Crystal record: Mg2ZrGeN4 (Cm)

This crystal was derived from Sn2ZrGeN4 (Cm; itself made from SnGeN2 by substitution) by replacing Sn by Mg.

Method
Structure relaxed by PBEsol in the program VASP. Also run on that structure: the hybrid PBE0@PBE (GPAW). Relaxed separately: the machine-learned potential PET-MAD-S 1.6+D3(BJ).

Computing times, on virtual CPUs of a shared server
Method | k-points | One run
PBEsol (VASP) | 6×6×6 | not given
PBE0@PBE (GPAW) | 3×3×4 | 4.5 min on 2 CPUs
PET-MAD-S 1.6+D3(BJ) | n/a | under 1 s on 1 CPU
One run is the wall time to compute the 8-atom cell from scratch, at fixed geometry with those k-points, plus any analysis of its bands, orbitals and charges, which differs between methods.

A machine-learned potential finds that this structure, once disturbed, distorts and gains at least 160 meV per atom.

Structure
The crystal is monoclinic (Cm). Its primitive cell in POSCAR format:
Mg2ZrGeN4
1.0
4.7339 -2.849 -0.1132
4.7339 2.849 -0.1132
-2.9803 0 4.5867
N Ge Zr Mg
4 1 1 2
Direct
0.6226 0.6226 0.9482
0.3974 0.3974 0.2662
0.9821 0.4967 0.5761
0.4967 0.9821 0.5761
0.6191 0.6191 0.61
0.3858 0.3858 0.8835
0.1835 0.1835 0.2594
0.8129 0.8129 0.3804

Mg has 3 N at 2.00 to 2.10 Å; Zr has 4 N at 2.03 to 2.07 Å; Ge has 4 N at 1.83 to 1.87 Å.

Properties
Property | Method and value
Band gap (eV) | PBEsol gives 0.18, PBE0@PBE gives 1.74
Formation energy (eV/atom) | PBEsol gives −0.632, PET-MAD-S 1.6+D3(BJ) gives −0.711
Volume per atom (Å³) | PBEsol gives 15.22, PET-MAD-S 1.6+D3(BJ) gives 15.14

The PBEsol gap is so narrow that the bands may be crossed or inverted.

Stability
At 0 K, PET-MAD-S 1.6+D3(BJ) finds it unstable, with imaginary vibration at the zone centre (down to 223i cm⁻¹).